Gd2CoSi3 (P6/mmm)

The starting structure is that of Eu2PdSi3 (P6/mmm), with Eu replaced by Gd, and Pd replaced by Co.

Method
VASP relaxed the atoms and the lattice in PBE+U, with PBE PAW potentials (Si, Co, Gd), a 520 eV cutoff, Gaussian smearing of 0.1 eV, U = 6 eV on Gd f and 4×4×7 k-points along the computed cell's own vectors. The spins are collinear and spin–orbit coupling is left out, so no moment has an orbital part. An atom's moment is the part within a sphere round it, so the atoms' moments needn't add up to the cell's. In a test, a search of spin orders like the one below ended with antiparallel spins for three in four known antiferromagnets, and with parallel ones for seven in eight ferromagnets.

Computing times, on virtual CPUs of a shared Intel Xeon server
Method | k-points | Work | Runs | Total CPU time
PBE+U (VASP) | 4×4×7 | 1 cell of 12 atoms, relaxed | 5 | 20 h
A total includes any relaxation, mostly from another method's geometry, and further runs for band edges, spin states, other properties or references, whose cells and meshes can differ.

The PBE+U formation energy is against the pure elements, each relaxed by the same method, and has no fitted corrections. In a test on known compounds, such values lay typically 0.05 eV per atom from measured enthalpies, and over 0.18 in one case of ten. It doesn't show whether the crystal is stable against other compounds.

Structure
The crystal is hexagonal, P6/mmm (No. 191), with a = 8.018 Å, c = 4.081 Å. These and the sites are of the conventional cell, and the computed one has 12 atoms.

Element | Site | Position | Spin moment in PBE+U (μB)
Si | 6m | 0.1715, 0.3429, 1/2 | −0.02
Co | 2d | 1/3, 2/3, 1/2 | −0.11
Gd | 3f | 0, 1/2, 0 | 6.90
Gd | 1a | 0, 0, 0 | 6.92

Results
Net spin moment of the 12-atom cell: PBE+U gives 28.51 μB
Formation energy: PBE+U gives −0.741 eV/atom
Volume: PBE+U gives 18.93 Å³ per atom

In PBE+U the state given has parallel spins, and no gap or one of under 0.1 eV. Its spins started with sizes of 2.5 μB on Co and 7 μB on Gd. The crystal was first relaxed from a start with the spin of Gd opposed to those of the 3d metals, and two other patterns of signs were then tried at that geometry. The first state is the one given. The nearest other had antiparallel spins that cancel, and lay within 1 meV per atom of Gd of it, above or below. So small a difference leaves the true order open. The relaxation kept the symmetry of the atoms and their starting spins. Any distortions of under 0.02 Å were then averaged out.